Relaxed structures: NiGe

Films of NiGe with (001) faces were cut to different thicknesses. Each has the bulk's composition, and bare surfaces. The in-plane lattice was held at the bulk's, and all atoms relaxed.

The (001) surface of NiGe (Pnma), 5.7 Å film, relaxed in PBEsol (GPAW):
8
Lattice="5.3202 0 0 0 3.4417 0 0 0 17.7179" pbc="T T F"
Ge 3.621 0.86 6.641
Ni 5.108 2.581 7.297
Ni 2.624 2.581 7.856
Ge 1.055 0.86 8.162
Ge 4.266 2.581 9.556
Ni 2.696 0.86 9.862
Ni 0.213 0.86 10.421
Ge 1.7 2.581 11.077
